Relaxed structures from a DFT study of W on Zr's site in ZrO2 (P21/c)

They can include metastable forms and reference structures, such as a clean host or a free molecule. Learned potentials proposed many of the starting structures, and made any amorphous part.

A periodic cell (O48WZr23, net moment 2 μB), relaxed in DD-RSH-CAM:
72
Lattice="6.0144 -5.2253 -5.2696 6.0144 5.2253 -5.2696 3.4302 0 10.5104" pbc="T T T"
O 8.556 0.909 -7.122
Zr 10.255 -0.213 -6.803
Zr 7.358 2.398 -6.371
Zr 7.364 -2.855 -6.346
O 9.05 -1.714 -6.042
O 10.949 1.28 -5.411
O 11.373 -1.269 -5.15
O 6.222 -1.274 -5.125
O 6.258 3.96 -5.133
O 8.118 -3.538 -4.485
O 8.128 1.698 -4.5
Zr 9.798 -2.405 -4.171
Zr 9.801 2.848 -4.176
Zr 12.078 0.219 -3.752
Zr 6.928 0.229 -3.743
O 8.622 -0.905 -3.416
O 5.356 -3.894 -2.768
O 10.53 1.346 -2.784
O 5.376 1.362 -2.772
O 5.792 -1.34 -2.498
O 10.949 -1.342 -2.506
O 5.824 3.915 -2.522
O 7.676 -4.303 -1.944
O 2.551 0.912 -1.866
O 7.699 0.916 -1.869
O 12.862 0.923 -1.884
Zr 4.237 -0.219 -1.531
Zr 9.391 -0.222 -1.543
Zr 14.557 -0.219 -1.547
Zr 6.489 -2.831 -1.114
Zr 6.502 2.4 -1.116
O 3.056 -1.715 -0.788
O 8.192 -1.705 -0.787
O 8.191 3.543 -0.789
O 10.093 1.272 -0.157
O 4.947 1.273 -0.148
O 5.37 -1.271 0.132
O 10.515 -1.274 0.127
O 7.282 -3.552 0.731
O 7.273 1.702 0.751
O 12.414 1.698 0.753
Zr 8.959 -2.392 1.091
Zr 8.965 2.844 1.085
Zr 6.071 0.231 1.509
Zr 11.22 0.219 1.517
W 0.882 0.213 1.566
O 2.557 -0.894 1.822
O 7.749 -0.926 1.846
O 12.909 -0.924 1.852
O 7.757 4.304 1.854
O 9.662 -3.886 2.493
O 4.511 1.34 2.484
O 9.662 1.341 2.473
O 10.088 3.884 2.745
O 4.894 -1.333 2.754
O 10.083 -1.345 2.758
O 6.838 0.915 3.385
Zr 3.371 -0.209 3.71
Zr 8.533 -0.227 3.719
Zr 5.634 -2.839 4.151
Zr 5.644 2.391 4.152
O 7.334 -1.708 4.474
O 7.343 3.534 4.481
O 4.076 1.272 5.11
O 9.234 1.273 5.102
O 9.246 -3.987 5.171
O 4.506 -1.267 5.384
O 6.409 1.707 6.018
Zr 8.119 2.86 6.344
Zr 8.104 -2.398 6.353
Zr 5.216 0.227 6.775
O 6.903 -0.911 7.1

A periodic cell (O48WZr23, charge -1, net moment 1 μB), relaxed in DD-RSH-CAM:
72
Lattice="6.0144 -5.2253 -5.2696 6.0144 5.2253 -5.2696 3.4302 0 10.5104" pbc="T T T"
O 8.524 0.879 -7.098
Zr 10.278 -0.209 -6.804
Zr 7.385 -2.861 -6.352
Zr 7.351 2.399 -6.367
O 9.061 -1.721 -6.057
O 10.953 1.271 -5.376
O 11.396 -1.267 -5.152
O 6.249 3.945 -5.159
O 6.247 -1.279 -5.125
O 8.152 -3.505 -4.507
O 8.113 1.721 -4.48
Zr 9.795 -2.403 -4.189
Zr 9.804 2.865 -4.161
W 6.862 -4.964 -3.678
Zr 6.932 0.225 -3.745
Zr 12.07 0.224 -3.744
O 8.638 -0.886 -3.42
O 5.379 1.352 -2.778
O 10.529 1.353 -2.764
O 5.214 -3.877 -2.677
O 5.817 -1.333 -2.501
O 10.958 -1.335 -2.495
O 5.822 3.879 -2.515
O 7.644 -4.337 -1.896
O 2.562 0.893 -1.871
O 7.701 0.909 -1.861
O 12.869 0.921 -1.879
Zr 4.249 -0.232 -1.537
Zr 9.398 -0.225 -1.537
Zr 14.569 -0.225 -1.544
Zr 6.476 -2.843 -1.118
Zr 6.494 2.395 -1.12
O 3.064 -1.728 -0.793
O 8.199 -1.717 -0.796
O 8.197 3.53 -0.794
O 4.958 1.265 -0.153
O 10.095 1.268 -0.149
O 5.378 -1.267 0.129
O 10.518 -1.276 0.132
O 7.283 -3.547 0.747
O 7.277 1.701 0.76
O 12.422 1.689 0.76
Zr 8.964 -2.399 1.091
Zr 8.969 2.844 1.086
Zr 6.071 0.23 1.51
Zr 11.219 0.22 1.529
O 2.607 -0.866 1.817
O 7.756 -0.923 1.841
O 12.909 -0.918 1.846
O 7.76 4.304 1.849
O 9.674 -3.898 2.478
O 4.515 1.344 2.486
O 9.651 1.344 2.475
O 10.1 3.88 2.737
O 10.079 -1.352 2.758
O 4.929 -1.334 2.762
O 6.843 0.913 3.389
Zr 3.374 -0.218 3.693
Zr 8.539 -0.238 3.726
Zr 5.644 -2.841 4.16
Zr 5.644 2.391 4.15
O 7.342 -1.711 4.477
O 7.33 3.542 4.483
O 9.227 -3.972 5.133
O 4.08 1.268 5.103
O 9.23 1.264 5.105
O 4.514 -1.273 5.383
O 6.415 1.705 6.016
Zr 8.133 2.875 6.347
Zr 8.153 -2.43 6.362
Zr 5.234 0.218 6.766
O 6.923 -0.921 7.094

A periodic cell (O48WZr23, charge -2), relaxed in DD-RSH-CAM:
72
Lattice="6.0144 -5.2253 -5.2696 6.0144 5.2253 -5.2696 3.4302 0 10.5104" pbc="T T T"
O 8.52 0.862 -7.088
Zr 10.291 -0.208 -6.815
Zr 7.351 2.406 -6.385
Zr 7.401 -2.877 -6.343
O 9.06 -1.709 -6.045
O 10.966 1.274 -5.359
O 6.343 3.899 -5.242
O 6.252 -1.266 -5.132
O 11.398 -1.265 -5.142
O 8.127 -3.487 -4.509
O 8.122 1.719 -4.485
Zr 4.753 -2.458 -4.157
Zr 9.771 -2.405 -4.194
Zr 9.79 2.881 -4.169
Zr 4.773 2.969 -4.178
Zr 6.93 0.234 -3.751
W 6.762 -4.984 -3.703
Zr 12.068 0.232 -3.744
O 8.645 -0.877 -3.414
O 5.397 1.349 -2.779
O 10.527 1.366 -2.767
O 5.161 -3.861 -2.647
O 5.843 -1.329 -2.503
O 10.966 -1.318 -2.488
O 5.841 3.851 -2.503
O 7.625 -4.312 -1.902
O 2.582 0.896 -1.885
O 7.713 0.923 -1.862
O 12.874 0.943 -1.895
Zr 4.263 -0.233 -1.557
Zr 14.59 -0.207 -1.559
Zr 9.4 -0.213 -1.536
Zr 6.483 -2.841 -1.117
Zr 6.491 2.392 -1.119
O 3.088 -1.737 -0.814
O 8.202 -1.698 -0.787
O 8.194 3.544 -0.792
O 4.955 1.27 -0.155
O 10.092 1.286 -0.156
O 5.379 -1.255 0.13
O 10.518 -1.26 0.135
O 7.295 -3.54 0.748
O 7.282 1.703 0.76
O 12.419 1.692 0.752
Zr 8.973 -2.389 1.091
Zr 8.983 2.861 1.073
Zr 6.069 0.242 1.511
Zr 11.236 0.221 1.54
O 2.568 -0.873 1.817
O 7.75 -0.919 1.844
O 7.762 4.31 1.849
O 12.869 -0.933 1.884
O 9.699 -3.899 2.454
O 4.514 1.354 2.478
O 9.653 1.353 2.469
O 4.914 -1.32 2.748
O 10.114 3.887 2.692
O 10.066 -1.356 2.76
O 6.85 0.936 3.383
Zr 3.339 -0.196 3.664
Zr 8.544 -0.235 3.734
Zr 5.644 -2.826 4.155
Zr 5.66 2.407 4.161
O 7.326 -1.683 4.474
O 7.335 3.596 4.49
O 9.162 -3.907 5.068
O 4.086 1.288 5.086
O 9.238 1.262 5.099
O 4.519 -1.254 5.362
O 6.431 1.736 6.006
Zr 5.269 0.236 6.74
O 6.946 -0.91 7.08
